Relaxed structures: TiTa2AlCo8

In TiTa2AlCo8, every Ta atom was replaced by Mo or W. Each began in the structure of TiTa2AlCo8, and the atoms and the lattice relaxed within its symmetry.

TiTa2AlCo8 (P3m1), spin-polarized, relaxed in PBEsol (GPAW):
{"group": "P3m1", "cell": {"a": 4.669, "c": 7.601}, "sites": [["Al", "1b", "1/3", "2/3", 0.0595], ["Co", "1a", 0, 0, 0.0023], ["Co", "1a", 0, 0, 0.504], ["Co", "3d", 0.17, 0.34, 0.751], ["Co", "3d", 0.3376, 0.1688, 0.2514], ["Ta", "1c", "2/3", "1/3", 0.5675], ["Ta", "1c", "2/3", "1/3", 0.9407], ["Ti", "1b", "1/3", "2/3", 0.419]]}
